Relaxed structures: Si7C3Ge4

In Si7C3Ge4, one Si atom in 14 (site 6 of 7) was replaced by Ga, Sn or Bi. All runs used one cell of 28 atoms, in which the atoms and the lattice relaxed.

Si7C3Ge4 (P1), relaxed in r2SCAN:
28
Lattice="5.8883 1.7645 0.006 0.0007 7.0554 -0.0003 -1.059 3.5271 10.6846" pbc="T T T"
C 5.369 3.527 0.939
C 5.37 7.054 0.939
Si 3.529 3.528 1.358
Si 3.529 7.056 1.358
Si 0.37 1.762 2.65
Ge 2.689 1.764 2.575
Si 0.371 5.29 2.649
Ge 2.689 5.292 2.574
Ge -0.037 3.527 4.153
Ge -0.036 7.054 4.153
Si 3.595 5.292 4.701
Si 3.595 8.819 4.7
Ge 3.157 3.528 6.09
Ge 3.157 7.055 6.09
Si 0.849 3.528 6.436
Si 0.85 7.056 6.436
C 0.477 5.292 7.393
C 0.477 8.819 7.393
Si 4.5 7.056 8.013
Si 4.5 10.583 8.013
Si 1.823 5.294 8.859
C 3.862 5.292 8.879
Si 1.824 8.821 8.859
C 3.862 8.819 8.879
Ge 1.115 7.057 10.167
Ge 1.116 10.585 10.167
Si 4.659 5.29 10.637
Si 4.659 8.817 10.637

Si7C3Ge4 (P1), relaxed in PBEsol:
28
Lattice="5.8803 1.752 0.0088 0.0048 6.9919 0.0039 -1.0522 3.5012 10.6949" pbc="T T T"
C 5.368 3.499 0.922
C 5.37 6.995 0.924
Si 3.532 3.499 1.345
Si 3.534 6.995 1.347
Si 0.361 1.748 2.626
Ge 2.677 1.751 2.589
Si 0.363 5.244 2.628
Ge 2.68 5.247 2.591
Ge -0.027 3.496 4.164
Ge -0.025 6.992 4.166
Si 3.589 5.25 4.716
Si 3.591 8.746 4.718
Ge 3.153 3.502 6.13
Ge 3.155 6.998 6.132
Si 0.839 3.502 6.462
Si 0.841 6.998 6.464
C 0.478 5.25 7.405
C 0.481 8.746 7.407
Si 4.51 7.001 8.049
Si 4.513 10.496 8.051
Si 1.849 5.25 8.843
Si 1.851 8.746 8.845
C 3.871 5.252 8.889
C 3.873 8.748 8.891
Ge 1.113 6.998 10.174
Ge 1.115 10.494 10.176
Si 4.65 5.252 10.65
Si 4.652 8.748 10.652

Si7C3Ge4 (P1), relaxed in HSE06:
28
Lattice="5.8823 1.7623 0.005 0.0005 7.0474 -0.0003 -1.0598 3.5232 10.6704" pbc="T T T"
C 5.366 3.523 0.93
C 5.366 7.047 0.929
Si 3.531 3.524 1.355
Si 3.531 7.048 1.355
Si 0.366 1.761 2.639
Ge 2.687 1.762 2.57
Si 0.366 5.285 2.639
Ge 2.687 5.286 2.57
Ge -0.038 3.523 4.145
Ge -0.037 7.047 4.145
Si 3.586 5.285 4.699
Si 3.586 8.809 4.699
Ge 3.151 3.524 6.091
Ge 3.151 7.047 6.091
Si 0.84 3.524 6.435
Si 0.84 7.047 6.435
C 0.472 5.286 7.384
C 0.473 8.809 7.384
Si 4.497 7.048 8.012
Si 4.498 10.571 8.011
Si 1.826 5.287 8.837
Si 1.827 8.81 8.837
C 3.858 5.286 8.866
C 3.858 8.809 8.866
Ge 1.113 7.048 10.146
Ge 1.114 10.572 10.146
Si 4.649 5.284 10.623
Si 4.65 8.808 10.622

Si7C3Ge4 (P1), relaxed in HISS:
28
Lattice="5.8548 1.7555 0.0029 0.0005 7.0204 -0.0002 -1.0586 3.5098 10.6174" pbc="T T T"
C 5.338 3.51 0.933
C 5.339 7.02 0.933
Si 3.51 3.509 1.354
Si 3.51 7.02 1.354
Si 0.37 1.754 2.638
Ge 2.679 1.754 2.554
Si 0.37 5.265 2.638
Ge 2.679 5.265 2.554
Ge -0.039 3.51 4.124
Ge -0.039 7.02 4.124
Si 3.572 5.266 4.669
Si 3.572 8.776 4.669
Ge 3.134 3.511 6.046
Ge 3.134 7.021 6.046
Si 0.838 3.511 6.396
Si 0.838 7.021 6.395
C 0.467 5.266 7.347
C 0.467 8.776 7.347
Si 4.467 7.021 7.958
Si 4.467 10.531 7.958
Si 1.805 5.267 8.801
C 3.831 5.266 8.821
Si 1.806 8.777 8.801
C 3.832 8.776 8.821
Ge 1.108 7.022 10.096
Ge 1.108 10.532 10.096
Si 4.628 5.264 10.568
Si 4.628 8.774 10.568

Ga substituting for Si (site 6 of 7) in Si7C3Ge4 (P1), 1 in 14, relaxed in r2SCAN:
28
Lattice="5.9252 1.7423 -0.0214 -0.0014 6.9738 -0.001 -1.1166 3.4857 10.8138" pbc="T T T"
C 5.369 3.49 0.915
C 5.378 6.968 0.966
Si 3.526 3.494 1.311
Si 3.529 6.969 1.345
Si 0.345 1.748 2.648
Ge 2.667 1.759 2.574
Ge 2.675 5.217 2.596
Si 0.355 5.224 2.681
Ge -0.07 3.481 4.234
Ge -0.057 6.978 4.219
Si 3.588 5.233 4.718
Si 3.61 8.71 4.675
Ge 3.183 3.46 6.136
Ge 3.164 6.998 6.126
Si 0.87 3.488 6.518
Si 0.866 6.968 6.508
C 0.592 5.224 7.442
C 0.45 8.72 7.496
Ga 4.526 6.971 8.106
Si 4.469 10.459 8.12
Si 1.835 5.201 8.935
C 3.807 5.125 9.016
Si 1.804 8.745 8.955
C 3.793 8.817 9.01
Ge 1.051 6.965 10.261
Ge 1.021 10.468 10.309
Si 4.602 5.206 10.737
Si 4.606 8.736 10.723

Ga substituting for Si (site 6 of 7) in Si7C3Ge4 (P1), 1 in 14, relaxed in PBEsol:
28
Lattice="5.9145 1.7313 -0.0206 -0.0022 6.9325 -0.0013 -1.1135 3.4647 10.8108" pbc="T T T"
C 5.365 3.469 0.897
C 5.373 6.926 0.952
Si 3.524 3.474 1.298
Si 3.527 6.924 1.338
Si 0.333 1.74 2.631
Ge 2.657 1.749 2.571
Ge 2.666 5.181 2.601
Si 0.345 5.192 2.667
Ge -0.069 3.459 4.236
Ge -0.047 6.939 4.219
Si 3.571 5.204 4.729
Si 3.601 8.659 4.674
Ge 3.177 3.434 6.16
Ge 3.161 6.964 6.154
Si 0.859 3.463 6.527
Si 0.858 6.931 6.52
C 0.583 5.193 7.439
C 0.442 8.667 7.493
Ga 4.531 6.929 8.13
Si 4.475 10.395 8.133
Si 1.846 5.167 8.914
Si 1.815 8.695 8.93
C 3.807 5.097 9.012
C 3.792 8.761 9.006
Ge 1.043 6.925 10.247
Ge 1.013 10.404 10.301
Si 4.588 5.175 10.738
Si 4.593 8.682 10.723

Ga substituting for Si (site 6 of 7) in Si7C3Ge4 (P1), 1 in 14, relaxed in HSE06:
28
Lattice="5.9215 1.7363 -0.0236 -0.0014 6.9498 -0.0011 -1.1198 3.4736 10.8178" pbc="T T T"
C 5.366 3.478 0.905
C 5.375 6.944 0.958
Si 3.528 3.483 1.303
Si 3.531 6.943 1.339
Si 0.338 1.743 2.638
Ge 2.662 1.754 2.569
Ge 2.67 5.197 2.596
Si 0.349 5.206 2.672
Ge -0.076 3.468 4.239
Ge -0.059 6.955 4.224
Si 3.576 5.214 4.722
Si 3.601 8.682 4.673
Ge 3.179 3.445 6.15
Ge 3.16 6.977 6.137
Si 0.865 3.474 6.527
Si 0.862 6.947 6.519
C 0.59 5.206 7.445
C 0.446 8.69 7.499
Ga 4.528 6.947 8.12
Si 4.471 10.422 8.13
Si 1.84 5.181 8.926
Si 1.808 8.717 8.945
C 3.805 5.106 9.019
C 3.79 8.787 9.013
Ge 1.044 6.941 10.26
Ge 1.013 10.431 10.311
Si 4.589 5.187 10.741
Si 4.594 8.707 10.727

Ga substituting for Si (site 6 of 7) in Si7C3Ge4 (P1), 1 in 14, relaxed in HISS:
28
Lattice="5.893 1.7286 -0.0245 -0.0012 6.9182 -0.0014 -1.116 3.4573 10.7611" pbc="T T T"
C 5.34 3.463 0.907
C 5.349 6.913 0.956
Si 3.51 3.468 1.3
Si 3.513 6.914 1.333
Si 0.342 1.734 2.631
Ge 2.652 1.747 2.557
Ge 2.659 5.177 2.582
Si 0.351 5.182 2.662
Ge -0.077 3.453 4.218
Ge -0.064 6.922 4.203
Si 3.584 8.641 4.648
Si 3.562 5.188 4.693
Ge 3.161 3.43 6.11
Ge 3.141 6.941 6.095
Si 0.861 3.459 6.49
Si 0.858 6.913 6.481
C 0.584 5.182 7.406
C 0.445 8.65 7.458
Ga 4.499 6.915 8.065
Si 4.445 10.375 8.08
Si 1.826 5.158 8.883
Si 1.795 8.675 8.902
C 3.784 5.085 8.969
C 3.771 8.746 8.963
Ge 1.04 6.91 10.211
Ge 1.009 10.383 10.259
Si 4.569 5.164 10.683
Si 4.574 8.666 10.67

Sn substituting for Si (site 6 of 7) in Si7C3Ge4 (P1), 1 in 14, relaxed in r2SCAN:
28
Lattice="5.9447 1.7853 -0.0119 -0.0019 7.1474 -0.0008 -1.1031 3.5727 10.752" pbc="T T T"
Si 5.748 1.742 -0.007
C 5.395 3.578 0.932
C 5.402 7.139 0.998
Si 3.542 3.581 1.32
Si 3.543 7.14 1.388
Ge 2.696 1.813 2.536
Ge 2.701 5.334 2.563
Si 0.365 1.794 2.659
Si 0.372 5.35 2.706
Ge -0.046 3.562 4.181
Ge -0.036 7.154 4.158
Si 3.647 8.98 4.64
Si 3.623 5.317 4.688
Ge 3.115 7.174 5.922
Ge 3.213 3.548 6.105
Si 0.901 3.553 6.442
Si 0.864 7.162 6.443
C 0.681 5.348 7.359
C 0.459 8.944 7.453
Sn 4.508 7.145 8.047
Si 4.491 10.719 8.086
Si 1.82 5.311 8.938
Si 1.768 8.98 8.946
C 3.811 5.193 9.022
C 3.793 9.096 9.01
Ge 1.086 7.142 10.186
Ge 1.038 10.724 10.272
Si 4.654 8.974 10.721

Sn substituting for Si (site 6 of 7) in Si7C3Ge4 (P1), 1 in 14, relaxed in PBEsol:
28
Lattice="5.9347 1.7736 -0.0143 0.0028 7.0851 0.0022 -1.1044 3.5455 10.7667" pbc="T T T"
Si 5.726 1.733 -0.004
C 5.391 3.551 0.908
C 5.398 7.077 0.984
Si 3.543 3.555 1.293
Si 3.546 7.077 1.381
Ge 2.681 1.807 2.54
Si 0.353 1.781 2.635
Ge 2.688 5.283 2.578
Si 0.362 5.301 2.692
Ge -0.046 3.528 4.196
Ge -0.019 7.095 4.171
Si 3.646 8.917 4.644
Si 3.607 5.268 4.706
Ge 3.109 7.124 5.949
Ge 3.208 3.515 6.146
Si 0.892 3.521 6.467
Si 0.854 7.111 6.475
C 0.682 5.305 7.366
C 0.457 8.873 7.466
Sn 4.513 7.09 8.073
Si 4.503 10.632 8.118
Si 1.833 5.264 8.932
Si 1.786 8.915 8.936
C 3.807 5.153 9.034
C 3.791 9.024 9.024
Ge 1.068 7.087 10.189
Ge 1.026 10.635 10.294
Si 4.636 8.899 10.739

Sn substituting for Si (site 6 of 7) in Si7C3Ge4 (P1), 1 in 14, relaxed in HSE06:
28
Lattice="5.9389 1.783 -0.0133 -0.001 7.1355 -0.0006 -1.1042 3.567 10.7466" pbc="T T T"
Si 5.74 1.742 -0.009
C 5.392 3.572 0.925
C 5.4 7.128 0.992
Si 3.543 3.576 1.317
Si 3.546 7.13 1.39
Ge 2.695 1.812 2.53
Ge 2.702 5.326 2.559
Si 0.36 1.789 2.653
Si 0.369 5.341 2.701
Ge -0.047 3.555 4.176
Ge -0.037 7.142 4.154
Si 3.638 8.969 4.639
Si 3.615 5.307 4.688
Ge 3.11 7.164 5.924
Ge 3.21 3.542 6.113
Si 0.895 3.547 6.444
Si 0.857 7.152 6.445
C 0.669 5.34 7.358
C 0.455 8.929 7.45
Sn 4.503 7.134 8.048
Si 4.492 10.702 8.09
Si 1.818 5.303 8.927
Si 1.769 8.964 8.935
C 3.807 5.192 9.016
C 3.789 9.076 9.005
Ge 1.084 7.13 10.174
Ge 1.039 10.706 10.262
Si 4.646 8.958 10.715

Sn substituting for Si (site 6 of 7) in Si7C3Ge4 (P1), 1 in 14, relaxed in HISS:
28
Lattice="5.9102 1.7747 -0.0139 -0.001 7.1021 -0.0006 -1.1002 3.5504 10.6926" pbc="T T T"
Si 5.717 1.735 -0.011
C 5.364 3.555 0.928
C 5.372 7.095 0.99
Si 3.523 3.557 1.317
Si 3.526 7.097 1.384
Ge 2.684 1.801 2.519
Ge 2.691 5.302 2.545
Si 0.363 1.781 2.649
Si 0.371 5.317 2.693
Ge -0.042 7.108 4.134
Ge -0.048 3.54 4.155
Si 3.62 8.923 4.616
Si 3.6 5.285 4.661
Ge 3.095 7.128 5.89
Ge 3.193 3.528 6.071
Si 0.892 3.532 6.407
Si 0.856 7.117 6.407
C 0.659 5.316 7.323
C 0.453 8.886 7.41
Sn 4.475 7.1 7.999
Si 4.465 10.652 8.04
Si 1.803 5.282 8.886
Si 1.755 8.921 8.895
C 3.788 5.173 8.966
C 3.771 9.028 8.955
Ge 1.08 7.098 10.127
Ge 1.037 10.657 10.209
Si 4.625 8.915 10.66

Bi substituting for Si (site 6 of 7) in Si7C3Ge4 (P1), 1 in 14, relaxed in r2SCAN:
28
Lattice="5.9728 1.7996 -0.0556 -0.0074 7.2232 0.0007 -1.1916 3.6139 10.7644" pbc="T T T"
Si 5.726 8.939 -0.028
C 5.374 3.614 0.892
C 5.387 7.209 0.997
Si 3.523 3.615 1.291
Si 3.518 7.215 1.363
Ge 2.69 1.828 2.52
Ge 2.678 5.39 2.536
Si 0.345 1.816 2.645
Si 0.347 5.402 2.727
Ge -0.03 7.237 4.149
Ge -0.086 3.59 4.167
Si 3.682 9.07 4.615
Si 3.614 5.377 4.666
Ge 3.14 7.26 5.912
Ge 3.196 3.574 6.047
Si 0.883 3.585 6.396
Si 0.873 7.23 6.427
C 0.806 5.391 7.23
C 0.391 9.049 7.45
Si 4.396 10.832 8.062
Bi 4.566 7.225 8.167
Si 1.777 5.333 8.899
Si 1.668 9.114 8.946
C 3.683 5.093 9.045
C 3.626 9.353 9.029
Ge 0.991 7.211 10.146
Ge 0.896 10.856 10.273
Si 4.551 9.111 10.689

Bi substituting for Si (site 6 of 7) in Si7C3Ge4 (P1), 1 in 14, relaxed in PBEsol:
28
Lattice="5.9659 1.7863 -0.063 -0.0067 7.1673 -0.0005 -1.2027 3.584 10.7522" pbc="T T T"
Si 5.708 8.877 -0.027
C 5.369 3.587 0.858
C 5.38 7.152 0.978
Si 3.521 3.587 1.261
Si 3.517 7.159 1.343
Ge 2.676 1.818 2.517
Ge 2.661 5.343 2.532
Si 0.332 1.807 2.616
Si 0.333 5.356 2.712
Ge -0.009 7.188 4.146
Ge -0.101 3.556 4.167
Si 3.689 9.002 4.603
Si 3.588 5.334 4.67
Ge 3.138 7.214 5.933
Ge 3.18 3.536 6.062
Si 0.863 3.543 6.398
Si 0.862 7.189 6.437
C 0.816 5.351 7.196
C 0.373 8.974 7.435
Si 4.4 10.743 8.062
Bi 4.587 7.167 8.183
Si 1.785 5.288 8.858
Si 1.666 9.046 8.916
C 3.673 5.057 9.033
C 3.606 9.269 9.015
Ge 0.954 7.147 10.119
Ge 0.868 10.78 10.256
Si 4.52 9.031 10.677

Bi substituting for Si (site 6 of 7) in Si7C3Ge4 (P1), 1 in 14, relaxed in HSE06:
28
Lattice="5.9615 1.7956 -0.0529 -0.0081 7.2092 0.0008 -1.185 3.6072 10.7475" pbc="T T T"
Si 5.714 8.926 -0.025
C 5.369 3.608 0.881
C 5.382 7.195 0.99
Si 3.525 3.607 1.287
Si 3.52 7.201 1.36
Ge 2.688 1.823 2.516
Ge 2.674 5.379 2.531
Si 0.341 1.814 2.631
Si 0.343 5.392 2.716
Ge -0.027 7.225 4.143
Ge -0.09 3.582 4.16
Si 3.672 9.051 4.616
Si 3.598 5.366 4.668
Ge 3.137 7.245 5.926
Ge 3.186 3.566 6.053
Si 0.872 3.573 6.394
Si 0.864 7.223 6.429
C 0.784 5.381 7.223
C 0.388 9.029 7.437
Si 4.404 10.811 8.054
Bi 4.566 7.211 8.173
Si 1.781 5.321 8.877
Si 1.674 9.096 8.924
C 3.69 5.088 9.027
C 3.63 9.333 9.012
Ge 0.994 7.195 10.124
Ge 0.901 10.835 10.254
Si 4.548 9.09 10.675

Bi substituting for Si (site 6 of 7) in Si7C3Ge4 (P1), 1 in 14, relaxed in HISS:
28
Lattice="5.9325 1.7877 -0.0521 -0.0078 7.1769 0.0008 -1.1782 3.5909 10.6919" pbc="T T T"
Si 5.69 8.887 -0.026
C 5.343 3.592 0.884
C 5.356 7.163 0.987
Si 3.506 3.59 1.288
Si 3.502 7.169 1.354
Ge 2.679 1.813 2.506
Ge 2.666 5.357 2.519
Si 0.345 1.805 2.626
Si 0.347 5.368 2.705
Ge -0.089 3.568 4.138
Ge -0.032 7.191 4.122
Si 3.585 5.344 4.641
Si 3.654 9.009 4.594
Ge 3.12 7.21 5.89
Ge 3.171 3.552 6.013
Si 0.872 3.558 6.356
Si 0.862 7.19 6.389
C 0.768 5.358 7.194
C 0.39 8.988 7.397
Si 4.378 10.763 8.005
Bi 4.535 7.178 8.121
Si 1.766 5.3 8.839
Si 1.664 9.054 8.883
C 3.672 5.068 8.977
C 3.617 9.289 8.962
Ge 0.995 7.165 10.078
Ge 0.901 10.785 10.202
Si 4.531 9.048 10.62
